Relaxed structures: Pt3S2Te2Se2

Biaxial strain was applied to a sheet of Pt3S2Te2Se2 in its plane. Positive strain is tensile. Only the atoms relaxed in the strained cells.

A sheet of Pt3S2Te2Se2, -1% biaxial strain in its plane, relaxed in r2SCAN (VASP):
9
Lattice="-9.7256 0.0078 0 0.6964 -3.6217 0 0 0 15.9029" pbc="T T F"
Te -6.973 -3.219 6.275
Se -4.076 -0.784 6.647
S -0.761 -2.024 6.89
Pt -6.252 -1.202 7.819
Pt 0 0 7.951
Pt -2.777 -2.412 8.084
S -8.268 -1.59 9.013
Se -4.953 -2.83 9.256
Te -2.056 -0.395 9.628

A sheet of Pt3S2Te2Se2, -1% biaxial strain in its plane, relaxed in PBEsol (GPAW):
9
Lattice="-9.7059 0.0047 0 0.6938 -3.6086 0 0 0 15.9029" pbc="T T F"
Te -6.963 -3.21 6.297
Se -4.071 -0.783 6.662
S -0.759 -2.017 6.906
Pt -6.24 -1.2 7.823
Pt 0 0 7.951
Pt -2.772 -2.404 8.08
S -8.254 -1.587 8.997
Se -4.941 -2.821 9.241
Te -2.049 -0.394 9.606

A sheet of Pt3S2Te2Se2, +1% biaxial strain in its plane, relaxed in r2SCAN (VASP):
9
Lattice="-9.9221 0.0079 0 0.7104 -3.6949 0 0 0 15.9029" pbc="T T F"
Te -7.104 -3.282 6.326
Se -4.17 -0.802 6.682
S -0.773 -2.064 6.922
Pt -6.377 -1.226 7.827
Pt 0 0 7.951
Pt -2.834 -2.461 8.076
S -8.439 -1.623 8.981
Se -5.041 -2.885 9.221
Te -2.107 -0.405 9.577

A sheet of Pt3S2Te2Se2, +1% biaxial strain in its plane, relaxed in PBEsol (GPAW):
9
Lattice="-9.902 0.0048 0 0.7079 -3.6815 0 0 0 15.9029" pbc="T T F"
Te -7.094 -3.273 6.35
Se -4.166 -0.801 6.7
S -0.77 -2.057 6.942
Pt -6.366 -1.224 7.831
Pt 0 0 7.951
Pt -2.828 -2.453 8.072
S -8.424 -1.62 8.961
Se -5.029 -2.876 9.202
Te -2.1 -0.404 9.552

A sheet of Pt3S2Te2Se2, +2% biaxial strain in its plane, relaxed in r2SCAN (VASP):
9
Lattice="-10.0204 0.008 0 0.7175 -3.7315 0 0 0 15.9029" pbc="T T F"
Te -7.17 -3.313 6.351
Se -4.218 -0.811 6.699
S -0.779 -2.084 6.937
Pt -6.44 -1.238 7.832
Pt 0 0 7.951
Pt -2.863 -2.485 8.071
S -8.524 -1.639 8.966
Se -5.085 -2.912 9.204
Te -2.133 -0.41 9.552

A sheet of Pt3S2Te2Se2, +2% biaxial strain in its plane, relaxed in PBEsol (GPAW):
9
Lattice="-10 0.0049 0 0.7149 -3.7179 0 0 0 15.9029" pbc="T T F"
Te -7.159 -3.304 6.377
Se -4.213 -0.81 6.719
S -0.775 -2.077 6.959
Pt -6.429 -1.236 7.836
Pt 0 0 7.951
Pt -2.857 -2.477 8.067
S -8.51 -1.636 8.944
Se -5.072 -2.903 9.184
Te -2.126 -0.409 9.526
